Relaxed structures: Nb2WSi3C6

In Nb2WSi3C6, every Nb atom was replaced by Mo or Ta. Each began in the structure of Nb2WSi3C6, and the atoms and the lattice relaxed within its symmetry.

Nb2WSi3C6 (P3m1), relaxed in vdW-DF3-opt1 (Quantum ESPRESSO):
{"group": "P3m1", "cell": {"a": 3.184, "c": 16.416}, "sites": [["C", "1a", 0, 0, 0.1867], ["C", "1a", 0, 0, 0.5554], ["C", "1b", "1/3", "2/3", 0.369], ["C", "1b", "1/3", "2/3", 0.8816], ["C", "1c", "2/3", "1/3", 0.035], ["C", "1c", "2/3", "1/3", 0.7298], ["Nb", "1a", 0, 0, 0.3195], ["Nb", "1b", "1/3", "2/3", 0.4963], ["Si", "1b", "1/3", "2/3", 0.9991], ["Si", "1c", "2/3", "1/3", 0.1529], ["Si", "1c", "2/3", "1/3", 0.8463], ["W", "1a", 0, 0, 0.6746]]}

Nb2WSi3C6 (P3m1), relaxed in optB86b-vdW (VASP):
{"group": "P3m1", "cell": {"a": 3.189, "c": 16.494}, "sites": [["C", "1a", 0, 0, 0.1853], ["C", "1a", 0, 0, 0.5565], ["C", "1b", "1/3", "2/3", 0.369], ["C", "1b", "1/3", "2/3", 0.8819], ["C", "1c", "2/3", "1/3", 0.0346], ["C", "1c", "2/3", "1/3", 0.7311], ["Nb", "1a", 0, 0, 0.3183], ["Nb", "1b", "1/3", "2/3", 0.4965], ["Si", "1b", "1/3", "2/3", 0.9988], ["Si", "1c", "2/3", "1/3", 0.1519], ["Si", "1c", "2/3", "1/3", 0.8468], ["W", "1a", 0, 0, 0.6756]]}

Nb2WSi3C6 (P3m1), relaxed in LAK (VASP):
{"group": "P3m1", "cell": {"a": 3.207, "c": 16.565}, "sites": [["C", "1a", 0, 0, 0.1834], ["C", "1a", 0, 0, 0.5583], ["C", "1b", "1/3", "2/3", 0.3695], ["C", "1b", "1/3", "2/3", 0.8818], ["C", "1c", "2/3", "1/3", 0.0336], ["C", "1c", "2/3", "1/3", 0.7319], ["Nb", "1a", 0, 0, 0.3177], ["Nb", "1b", "1/3", "2/3", 0.4978], ["Si", "1b", "1/3", "2/3", 0.9981], ["Si", "1c", "2/3", "1/3", 0.1504], ["Si", "1c", "2/3", "1/3", 0.847], ["W", "1a", 0, 0, 0.6768]]}

Mo2WSi3C6 (P3m1), relaxed in PBEsol (GPAW):
{"group": "P3m1", "cell": {"a": 3.104, "c": 16.406}, "sites": [["C", "1a", 0, 0, 0.1898], ["C", "1a", 0, 0, 0.5513], ["C", "1b", "1/3", "2/3", 0.3729], ["C", "1b", "1/3", "2/3", 0.8827], ["C", "1c", "2/3", "1/3", 0.0365], ["C", "1c", "2/3", "1/3", 0.7307], ["Mo", "1a", 0, 0, 0.3174], ["Mo", "1b", "1/3", "2/3", 0.4929], ["Si", "1b", "1/3", "2/3", 0.9998], ["Si", "1c", "2/3", "1/3", 0.1538], ["Si", "1c", "2/3", "1/3", 0.8466], ["W", "1a", 0, 0, 0.6717]]}

Mo2WSi3C6 (P3m1), relaxed in vdW-DF3-opt1 (Quantum ESPRESSO):
{"group": "P3m1", "cell": {"a": 3.113, "c": 16.49}, "sites": [["C", "1a", 0, 0, 0.1891], ["C", "1a", 0, 0, 0.552], ["C", "1b", "1/3", "2/3", 0.3729], ["C", "1b", "1/3", "2/3", 0.8828], ["C", "1c", "2/3", "1/3", 0.0362], ["C", "1c", "2/3", "1/3", 0.7312], ["Mo", "1a", 0, 0, 0.317], ["Mo", "1b", "1/3", "2/3", 0.4931], ["Si", "1b", "1/3", "2/3", 0.9996], ["Si", "1c", "2/3", "1/3", 0.1533], ["Si", "1c", "2/3", "1/3", 0.8467], ["W", "1a", 0, 0, 0.6722]]}

Mo2WSi3C6 (P3m1), relaxed in LAK (VASP):
{"group": "P3m1", "cell": {"a": 3.134, "c": 16.531}, "sites": [["C", "1a", 0, 0, 0.1869], ["C", "1a", 0, 0, 0.553], ["C", "1b", "1/3", "2/3", 0.3732], ["C", "1b", "1/3", "2/3", 0.8826], ["C", "1c", "2/3", "1/3", 0.0353], ["C", "1c", "2/3", "1/3", 0.7322], ["Mo", "1a", 0, 0, 0.3169], ["Mo", "1b", "1/3", "2/3", 0.4942], ["Si", "1b", "1/3", "2/3", 0.9991], ["Si", "1c", "2/3", "1/3", 0.1523], ["Si", "1c", "2/3", "1/3", 0.8471], ["W", "1a", 0, 0, 0.6734]]}

Ta2WSi3C6 (P3m1), relaxed in r2SCAN (VASP):
{"group": "P3m1", "cell": {"a": 3.186, "c": 16.379}, "sites": [["C", "1a", 0, 0, 0.1862], ["C", "1a", 0, 0, 0.5548], ["C", "1b", "1/3", "2/3", 0.369], ["C", "1b", "1/3", "2/3", 0.8818], ["C", "1c", "2/3", "1/3", 0.035], ["C", "1c", "2/3", "1/3", 0.7304], ["Si", "1b", "1/3", "2/3", 0.999], ["Si", "1c", "2/3", "1/3", 0.1524], ["Si", "1c", "2/3", "1/3", 0.8465], ["Ta", "1a", 0, 0, 0.3188], ["Ta", "1b", "1/3", "2/3", 0.4969], ["W", "1a", 0, 0, 0.6752]]}

Ta2WSi3C6 (P3m1), relaxed in PBEsol (GPAW):
{"group": "P3m1", "cell": {"a": 3.177, "c": 16.336}, "sites": [["C", "1a", 0, 0, 0.1871], ["C", "1a", 0, 0, 0.5548], ["C", "1b", "1/3", "2/3", 0.3688], ["C", "1b", "1/3", "2/3", 0.8816], ["C", "1c", "2/3", "1/3", 0.0353], ["C", "1c", "2/3", "1/3", 0.7295], ["Si", "1b", "1/3", "2/3", 0.9993], ["Si", "1c", "2/3", "1/3", 0.1532], ["Si", "1c", "2/3", "1/3", 0.8463], ["Ta", "1a", 0, 0, 0.3191], ["Ta", "1b", "1/3", "2/3", 0.4963], ["W", "1a", 0, 0, 0.6747]]}

Ta2WSi3C6 (P3m1), relaxed in vdW-DF3-opt1 (Quantum ESPRESSO):
{"group": "P3m1", "cell": {"a": 3.185, "c": 16.392}, "sites": [["C", "1a", 0, 0, 0.1873], ["C", "1a", 0, 0, 0.5544], ["C", "1b", "1/3", "2/3", 0.3688], ["C", "1b", "1/3", "2/3", 0.8817], ["C", "1c", "2/3", "1/3", 0.0354], ["C", "1c", "2/3", "1/3", 0.7297], ["Si", "1b", "1/3", "2/3", 0.9993], ["Si", "1c", "2/3", "1/3", 0.1532], ["Si", "1c", "2/3", "1/3", 0.8463], ["Ta", "1a", 0, 0, 0.3193], ["Ta", "1b", "1/3", "2/3", 0.4963], ["W", "1a", 0, 0, 0.6746]]}

Ta2WSi3C6 (P3m1), relaxed in optB86b-vdW (VASP):
{"group": "P3m1", "cell": {"a": 3.188, "c": 16.438}, "sites": [["C", "1a", 0, 0, 0.1866], ["C", "1a", 0, 0, 0.5546], ["C", "1b", "1/3", "2/3", 0.3687], ["C", "1b", "1/3", "2/3", 0.882], ["C", "1c", "2/3", "1/3", 0.0352], ["C", "1c", "2/3", "1/3", 0.7306], ["Si", "1b", "1/3", "2/3", 0.9992], ["Si", "1c", "2/3", "1/3", 0.1527], ["Si", "1c", "2/3", "1/3", 0.8467], ["Ta", "1a", 0, 0, 0.3186], ["Ta", "1b", "1/3", "2/3", 0.4962], ["W", "1a", 0, 0, 0.675]]}

Ta2WSi3C6 (P3m1), relaxed in LAK (VASP):
{"group": "P3m1", "cell": {"a": 3.202, "c": 16.474}, "sites": [["C", "1a", 0, 0, 0.1855], ["C", "1a", 0, 0, 0.5552], ["C", "1b", "1/3", "2/3", 0.369], ["C", "1b", "1/3", "2/3", 0.8819], ["C", "1c", "2/3", "1/3", 0.0348], ["C", "1c", "2/3", "1/3", 0.7312], ["Si", "1b", "1/3", "2/3", 0.9987], ["Si", "1c", "2/3", "1/3", 0.152], ["Si", "1c", "2/3", "1/3", 0.8467], ["Ta", "1a", 0, 0, 0.3184], ["Ta", "1b", "1/3", "2/3", 0.4972], ["W", "1a", 0, 0, 0.6755]]}
